CdMg3ZnS2Te3 (Cm)

This crystal was modelled from CdZn4S2Te3 (Cm; itself made from ZnTe by substitution) by replacing 75% of the Zn by Mg in an ordered pattern.

How was it computed?
Structure relaxed by r2SCAN in a DFT program. Also run on that structure: the hybrid HSE06. Relaxed separately: PBEsol.

Computing times, on virtual CPUs of a shared AMD EPYC server
Method | k-points | One run
r2SCAN | 6×6×6 | 3.9 min on 1 CPU
PBEsol | 6×6×6 | 2 min on 1 CPU
r2SCAN+rVV10 | 6×6×6 | 1.6 min on 1 CPU
HSE06 | 3×3×3 | 47 s on 2 CPUs
One run is the wall time to compute the 10-atom cell from scratch, at fixed geometry with those k-points, plus any analysis of its bands, orbitals and charges, which differs between methods.

Spin-orbit coupling is left out of the properties listed below, though the crystal holds Te. The formation energy's elemental references include the S8 molecule.

Where are the atoms?
The crystal is monoclinic (Cm). Its primitive cell in extended XYZ format, in Å:
10
Lattice="0 -4.3131 0 -7.1869 2.1565 0.0319 -1.919 2.1565 -9.1439" pbc="T T T"
S -5.219 0 -6.21
S -2.6 0 -0.204
Zn -4.037 0 -8.232
Mg -7.67 0 -6.347
Mg -1.412 0 -2.361
Mg -4.968 0 -0.856
Cd -4.597 2.157 -4.9
Te -8.597 2.157 -7.798
Te -1.934 -2.157 -4.014
Te -5.814 -2.157 -2.345

What is known of its stability?
At 0 K, r2SCAN finds no imaginary vibration at the zone centre. Its r2SCAN energy of mixing from CdZn4S2Te3 and CdMg4S2Te3 in the Cm structure is +37 meV/atom.

What does the calculation predict?
Property | r2SCAN | HSE06 | PBEsol
Band gap (eV) | 1.76 | 2.15 | 1.15
Formation energy (eV/atom) | −0.988 | n/a | −0.781
Volume per atom (Å³) | 28.37 | n/a | 27.84
Mean static permittivity | 8.7 | n/a | n/a
Bulk modulus (GPa) | n/a | n/a | 46
Harmonic-mean electron mass (m_e) | 0.204 | n/a | 0.160

In r2SCAN the gap is indirect; the valence edge is mainly Te p.